Relaxed structures: SnWO5

Hydrostatic pressure was applied to SnWO5. The atoms and the lattice relaxed at each pressure.

SnWO5 (I4mm), at 5 GPa, relaxed in PBEsol (VASP):
{"group": "I4mm", "cell": {"a": 5.278, "c": 8.986}, "sites": [["O", "2a", 0, 0, 0.9933], ["O", "8c", 0.2413, 0.2413, 0.7495], ["Sn", "2a", 0, 0, 0.2127], ["W", "2a", 0, 0, 0.7958]]}

SnWO5 (I4mm), at 10 GPa, relaxed in PBEsol (VASP):
{"group": "I4mm", "cell": {"a": 5.27, "c": 8.596}, "sites": [["O", "2a", 0, 0, 0.9962], ["O", "8c", 0.2413, 0.2413, 0.7471], ["Sn", "2a", 0, 0, 0.223], ["W", "2a", 0, 0, 0.7925]]}

SnWO5 (I4mm), at 15 GPa, relaxed in PBEsol (VASP):
{"group": "I4mm", "cell": {"a": 5.271, "c": 8.085}, "sites": [["O", "2a", 0, 0, 0.0009], ["O", "8c", 0.2415, 0.2415, 0.7426], ["Sn", "2a", 0, 0, 0.2412], ["W", "2a", 0, 0, 0.7876]]}

SnWO5 (I4mm), at 20 GPa, relaxed in PBEsol (VASP):
{"group": "I4mm", "cell": {"a": 5.261, "c": 7.417}, "sites": [["O", "2a", 0, 0, 0.0084], ["O", "8c", 0.2431, 0.2431, 0.7349], ["Sn", "2a", 0, 0, 0.272], ["W", "2a", 0, 0, 0.7799]]}
